ZnIn2SiO6 (P4/mmm)

The starting structure is that of LaAlO3 (Pm-3m), with La replaced by In and Al replaced by equal parts of Zn and Si in one ordered arrangement.

The geometry is from PBEsol (Quantum ESPRESSO, 50 Ry cutoff) under symmetry constraints. Values from the machine-learned potential SevenNet-0 and r2SCAN (our DFT code) follow a separate relaxation.

Computing times, on virtual CPUs of a shared Intel Xeon (Granite Rapids) server
Method | k-points | One run
PBEsol (Quantum ESPRESSO) | 9×9×5 | 3.5 min on 2 CPUs
r2SCAN (our DFT code) | 9×9×5 | not given
SevenNet-0 | n/a | under 1 s on 1 CPU
One run is the wall time to compute the 10-atom cell from scratch, at fixed geometry with those k-points, plus any analysis of its bands, orbitals and charges, which differs between methods.

A machine-learned potential finds that this structure, once disturbed, distorts and gains at least 463 meV per atom. The density of states is a broadened average over interpolated bands, and can be 20% or more from the value at the Fermi level itself.

data_ZnIn2SiO6
_symmetry_space_group_name_H-M 'P4/mmm'
_symmetry_Int_Tables_number 123
_cell_length_a 3.667
_cell_length_b 3.667
_cell_length_c 7.593
_cell_angle_alpha 90
_cell_angle_beta 90
_cell_angle_gamma 90
loop_
_atom_site_label
_atom_site_fract_x
_atom_site_fract_y
_atom_site_fract_z
O1 0 0.5 0
O2 0 0 0.2257
O3 0 0.5 0.5
Si1 0 0 0
Zn1 0 0 0.5
In1 0.5 0.5 0.2621

Property | PBEsol | SevenNet-0 | r2SCAN
Formation energy (eV/atom) | −1.378 | −1.289 | −1.477
Volume per atom (Å³) | 10.21 | 10.61 | 10.19
Density of states at E_F (states/eV per atom) | 0.13 | n/a | 0.11
Highest phonon at Γ (cm⁻¹) | n/a | 868 | 865

It has no band gap in PBEsol, and the states at the Fermi level are mainly O p and In s.

At 0 K, PBEsol in our DFT code finds it unstable, with imaginary vibration at the zone centre (down to 277i cm⁻¹).